Relaxed structures: Sn2SiGeO8

The amount of Bi in Sn2SiGeO8 was varied, by putting it in place of one Sn atom in cells of 48 and 24 atoms. In each cell the atoms and the lattice relaxed.

Bi substituting for Sn in Sn2SiGeO8 (Immm), 12.5% Bi, relaxed in PBEsol (GPAW):
{"group": "Fmm2", "cell": {"a": 12.826, "b": 13.064, "c": 12.093}, "sites": [["Bi", "4a", 0, 0, 0.0011], ["Ge", "8c", 0, 0.2468, 0.6253], ["Ge", "8d", 0.2483, 0, 0.3747], ["O", "8c", 0, 0.1569, 0.4937], ["O", "8c", 0, 0.1598, 0.2557], ["O", "8c", 0, 0.1602, 0.7562], ["O", "8c", 0, 0.1672, 0.9928], ["O", "8d", 0.1047, 0, 0.3757], ["O", "8d", 0.1071, 0, 0.6243], ["O", "8d", 0.1081, 0, 0.8685], ["O", "8d", 0.1121, 0, 0.1333], ["O", "16e", 0.1429, 0.248, 0.3746], ["O", "16e", 0.1451, 0.2495, 0.6247], ["O", "16e", 0.2487, 0.0905, 0.7442], ["O", "16e", 0.2488, 0.0897, 0.0064], ["Si", "8c", 0, 0.2467, 0.3739], ["Si", "8d", 0.248, 0, 0.6263], ["Sn", "4a", 0, 0, 0.2518], ["Sn", "4a", 0, 0, 0.5003], ["Sn", "4a", 0, 0, 0.7476], ["Sn", "8b", 0.25, 0.25, 0.2501], ["Sn", "8b", 0.25, 0.25, 0.4993]]}

Bi substituting for Sn in Sn2SiGeO8 (Immm), 25% Bi, relaxed in PBEsol (GPAW):
24
Lattice="0 0 -6.0893 6.4447 0 0 0 -6.5657 0" pbc="T T T"
Bi 0 0 -6.079
O 3.222 -5.391 -6.011
O 3.222 -1.175 -6.011
Ge 0 -3.283 -4.552
O 1.87 -3.283 -4.573
O 4.575 -3.283 -4.573
O 1.442 0 -4.474
Si 3.222 0 -4.528
O 5.002 0 -4.474
O 3.222 -5.368 -3.11
O 3.222 -1.198 -3.11
Sn 0 0 -3.05
O 0 -4.462 -2.974
Sn 3.222 -3.283 -3.046
O 0 -2.104 -2.974
Si 0 -3.283 -1.554
O 1.39 0 -1.597
O 5.055 0 -1.597
O 1.844 -3.283 -1.532
O 4.601 -3.283 -1.532
Ge 3.222 0 -1.531
O 0 -4.404 -0.089
O 0 -2.161 -0.089
Sn 3.222 -3.283 -0.011
